Relaxed structures: SrNiCuSi

One point defect at a time was put into SrNiCuSi: Ni-on-Cu antisite; Cu interstitial; O interstitial. The perfect cell has 32 atoms. Its lattice was held, and the atoms relaxed.

A neutral Ni-on-Cu antisite in SrNiCuSi (P-6m2), 32-atom cell, relaxed in r2SCAN:
{"group": "P3m1", "cell": {"a": 8.12, "c": 10.584}, "sites": [["Cu", "1a", 0, 0, 0.7845], ["Cu", "3d", 0.0001, 0.5001, 0.7872], ["Cu", "3d", 0.5001, 0.0001, 0.2141], ["Ni", "1a", 0, 0, 0.2147], ["Ni", "1b", "1/3", "2/3", 0.273], ["Ni", "1b", "1/3", "2/3", 0.7191], ["Ni", "3d", 0.3337, 0.1669, 0.7221], ["Ni", "3d", 0.3343, 0.1671, 0.2818], ["Si", "1c", "2/3", "1/3", 0.2653], ["Si", "1c", "2/3", "1/3", 0.7425], ["Si", "3d", 0.1632, 0.3264, 0.2533], ["Si", "3d", 0.1667, 0.3334, 0.7405], ["Sr", "1a", 0, 0, 0.4984], ["Sr", "1b", "1/3", "2/3", 0.9968], ["Sr", "3d", 0.0001, 0.5001, 0.5009], ["Sr", "3d", 0.3292, 0.1646, 0.002]]}

A neutral Ni-on-Cu antisite in SrNiCuSi (P-6m2), 32-atom cell, relaxed in PBEsol:
{"group": "P3m1", "cell": {"a": 8.079, "c": 10.478}, "sites": [["Cu", "1a", 0, 0, 0.7857], ["Cu", "3d", 0.0001, 0.5, 0.7883], ["Cu", "3d", 0.5001, 0.0002, 0.2128], ["Ni", "1a", 0, 0, 0.2147], ["Ni", "1b", "1/3", "2/3", 0.2752], ["Ni", "1b", "1/3", "2/3", 0.7182], ["Ni", "3d", 0.3337, 0.1669, 0.7206], ["Ni", "3d", 0.3345, 0.1673, 0.2829], ["Si", "1c", "2/3", "1/3", 0.2655], ["Si", "1c", "2/3", "1/3", 0.7414], ["Si", "3d", 0.1635, 0.327, 0.254], ["Si", "3d", 0.1667, 0.3334, 0.74], ["Sr", "1a", 0, 0, 0.4985], ["Sr", "1b", "1/3", "2/3", 0.9974], ["Sr", "3d", 0.0003, 0.5001, 0.5007], ["Sr", "3d", 0.3291, 0.1645, 0.0019]]}

A neutral Cu interstitial in SrNiCuSi (P-6m2), 32-atom cell, relaxed in r2SCAN:
{"group": "P3m1", "cell": {"a": 8.12, "c": 10.584}, "sites": [["Cu", "1a", 0, 0, 0.1255], ["Cu", "1b", "1/3", "2/3", 0.211], ["Cu", "1b", "1/3", "2/3", 0.7754], ["Cu", "3d", 0.333, 0.1665, 0.2057], ["Cu", "3d", 0.3331, 0.1665, 0.782], ["Ni", "1c", "2/3", "1/3", 0.275], ["Ni", "1c", "2/3", "1/3", 0.7195], ["Ni", "3d", 0.1644, 0.3288, 0.2723], ["Ni", "3d", 0.1662, 0.3324, 0.7161], ["Si", "1a", 0, 0, 0.3316], ["Si", "1a", 0, 0, 0.7389], ["Si", "3d", 0.0004, 0.5002, 0.2544], ["Si", "3d", 0.5002, 0.0004, 0.7357], ["Sr", "1b", "1/3", "2/3", 0.4936], ["Sr", "1c", "2/3", "1/3", 0.9964], ["Sr", "3d", 0.1749, 0.3498, 0.9883], ["Sr", "3d", 0.3442, 0.1721, 0.5014]]}

A neutral Cu interstitial in SrNiCuSi (P-6m2), 32-atom cell, relaxed in PBEsol:
{"group": "P3m1", "cell": {"a": 8.079, "c": 10.478}, "sites": [["Cu", "1a", 0, 0, 0.1237], ["Cu", "1b", "1/3", "2/3", 0.2101], ["Cu", "1b", "1/3", "2/3", 0.7763], ["Cu", "3d", 0.3328, 0.1664, 0.7839], ["Cu", "3d", 0.333, 0.1665, 0.2048], ["Ni", "1c", "2/3", "1/3", 0.2764], ["Ni", "1c", "2/3", "1/3", 0.7184], ["Ni", "3d", 0.1644, 0.3288, 0.2739], ["Ni", "3d", 0.1662, 0.3324, 0.7143], ["Si", "1a", 0, 0, 0.3322], ["Si", "1a", 0, 0, 0.7369], ["Si", "3d", 0.0003, 0.5002, 0.2551], ["Si", "3d", 0.5003, 0.0005, 0.7352], ["Sr", "1b", "1/3", "2/3", 0.4936], ["Sr", "1c", "2/3", "1/3", 0.9965], ["Sr", "3d", 0.1755, 0.351, 0.9884], ["Sr", "3d", 0.3448, 0.1724, 0.5014]]}

A neutral O interstitial in SrNiCuSi (P-6m2), 32-atom cell, relaxed in r2SCAN:
{"group": "P3m1", "cell": {"a": 8.12, "c": 10.584}, "sites": [["Cu", "1c", "2/3", "1/3", 0.2231], ["Cu", "1c", "2/3", "1/3", 0.7921], ["Cu", "3d", 0.1638, 0.3275, 0.2333], ["Cu", "3d", 0.1665, 0.3331, 0.7909], ["Ni", "1a", 0, 0, 0.2945], ["Ni", "1a", 0, 0, 0.7307], ["Ni", "3d", 0.0007, 0.5004, 0.7247], ["Ni", "3d", 0.0008, 0.5004, 0.2843], ["O", "1b", "1/3", "2/3", 0.0623], ["Si", "1b", "1/3", "2/3", 0.2263], ["Si", "1b", "1/3", "2/3", 0.7355], ["Si", "3d", 0.334, 0.167, 0.7494], ["Si", "3d", 0.3352, 0.1676, 0.2691], ["Sr", "1a", 0, 0, 0.0095], ["Sr", "1c", "2/3", "1/3", 0.5095], ["Sr", "3d", 0.0064, 0.5032, 0.0048], ["Sr", "3d", 0.1659, 0.3319, 0.5091]]}

A neutral O interstitial in SrNiCuSi (P-6m2), 32-atom cell, relaxed in PBEsol:
{"group": "P3m1", "cell": {"a": 8.079, "c": 10.478}, "sites": [["Cu", "1c", "2/3", "1/3", 0.2222], ["Cu", "1c", "2/3", "1/3", 0.7935], ["Cu", "3d", 0.1635, 0.327, 0.231], ["Cu", "3d", 0.1665, 0.333, 0.7919], ["Ni", "1a", 0, 0, 0.2967], ["Ni", "1a", 0, 0, 0.7287], ["Ni", "3d", 0.0007, 0.5003, 0.7239], ["Ni", "3d", 0.0014, 0.5007, 0.286], ["O", "1b", "1/3", "2/3", 0.0603], ["Si", "1b", "1/3", "2/3", 0.2271], ["Si", "1b", "1/3", "2/3", 0.7359], ["Si", "3d", 0.3341, 0.1671, 0.7485], ["Si", "3d", 0.3353, 0.1676, 0.2702], ["Sr", "1a", 0, 0, 0.0092], ["Sr", "1c", "2/3", "1/3", 0.5096], ["Sr", "3d", 0.0057, 0.5029, 0.0056], ["Sr", "3d", 0.1662, 0.3324, 0.5087]]}
